Relaxed structures: W4SnS10

Sheets with different numbers of layers were taken from layered W4SnS10, stacked as in the bulk. Each sheet stands free in vacuum, and its atoms and in-plane lattice relaxed.

W4SnS10 (Cm), relaxed in rVV10:
{"group": "Cm", "cell": {"a": 12.399, "b": 3.275, "c": 15.132, "beta": 103.54}, "sites": [["S", "2a", 0.0273, 0.5, 0.3236], ["S", "2a", 0.0879, 0.5, 0.9161], ["S", "2a", 0.1681, 0, 0.5774], ["S", "2a", 0.1756, 0, 0.1024], ["S", "2a", 0.2584, 0.5, 0.7642], ["S", "2a", 0.2684, 0.5, 0.2844], ["S", "2a", 0.3471, 0, 0.9501], ["S", "2a", 0.4024, 0, 0.5375], ["S", "2a", 0.4377, 0.5, 0.137], ["S", "2a", 0.4994, 0.5, 0.7293], ["Sn", "2a", 0.1971, 0, 0.4004], ["W", "2a", 0.0871, 0.5, 0.1831], ["W", "2a", 0.3194, 0.5, 0.6226], ["W", "2a", 0.4081, 0, 0.8084], ["W", "2a", 0.4969, 0.5, 0.9948]]}

A sheet of W4SnS10 (Cm), 1 layer, relaxed in r2SCAN+D3(BJ):
15
Lattice="3.2368 0 0 -1.6184 14.4232 0 0 0 16.2927" pbc="T T F"
S 0 2.022 6.583
S 1.618 4.751 6.577
S 0 7.545 6.608
S 1.618 10.978 6.571
S 0 13.712 6.577
W 1.618 1.11 8.134
W 0 3.853 8.134
W 1.618 6.576 8.134
Sn 0 9.753 8.134
W 1.618 12.84 8.134
S 0 2.022 9.684
S 1.618 4.751 9.69
S 0 7.545 9.659
S 1.618 10.978 9.697
S 0 13.712 9.691

A sheet of W4SnS10 (Cm), 1 layer, relaxed in rVV10:
15
Lattice="3.285 0 0 -1.6425 14.8505 0 0 0 16.2927" pbc="T T F"
S 1.642 11.422 6.541
S 0 2.084 6.558
S 1.642 4.848 6.555
S 0 7.666 6.586
S 0 14.165 6.573
W 1.642 1.169 8.134
W 0 3.937 8.134
W 1.642 6.696 8.134
Sn 0 10.065 8.134
W 1.642 13.231 8.134
S 0 2.084 9.71
S 1.642 4.848 9.712
S 0 7.666 9.682
S 1.642 11.422 9.727
S 0 14.165 9.695

A sheet of W4SnS10 (Cm), 2 layers, relaxed in r2SCAN+D3(BJ):
30
Lattice="3.2357 0 0 -1.6178 14.4255 0 0 0 22.3947" pbc="T T F"
S 1.618 4.769 6.546
S 0 2.036 6.566
S 0 7.568 6.575
S 1.618 11.009 6.558
S 0 13.729 6.575
W 1.618 1.132 8.122
W 0 3.876 8.106
W 1.618 6.598 8.1
Sn 0 9.774 8.111
W 1.618 12.861 8.136
S 0 7.567 9.623
S 0 2.053 9.664
S 1.618 4.78 9.657
S 1.618 10.989 9.685
S 0 13.739 9.686
S 0 0.327 12.72
S 1.618 3.056 12.71
S 0 5.788 12.679
S 1.618 8.601 12.706
S 0 12.03 12.715
W 1.618 4.899 14.242
W 0 7.62 14.22
W 0 2.156 14.264
Sn 1.618 10.8 14.274
W 0 13.887 14.276
S 0 0.341 15.83
S 1.618 3.08 15.808
S 0 5.806 15.791
S 1.618 8.582 15.756
S 0 12.028 15.84

A sheet of W4SnS10 (Cm), 2 layers, relaxed in rVV10:
30
Lattice="3.2831 0 0 -1.6416 14.8742 0 0 0 22.3947" pbc="T T F"
S 0 2.09 6.544
S 1.642 4.866 6.516
S 0 7.702 6.547
S 1.642 11.465 6.562
S 0 14.189 6.594
W 1.642 1.188 8.131
W 0 3.961 8.101
W 1.642 6.723 8.088
Sn 0 10.083 8.141
W 1.642 13.269 8.169
S 0 7.689 9.642
S 0 2.122 9.692
S 1.642 4.884 9.671
S 0 14.22 9.714
S 1.642 11.449 9.752
S 0 5.924 12.642
S 0 0.392 12.71
S 1.642 3.156 12.679
S 1.642 8.774 12.659
S 0 12.53 12.68
W 1.642 5.027 14.232
W 0 7.788 14.195
W 0 2.255 14.26
Sn 1.642 11.148 14.274
W 0 14.338 14.27
S 0 0.406 15.829
S 1.642 3.186 15.827
S 0 5.954 15.799
S 1.642 8.75 15.757
S 0 12.53 15.864
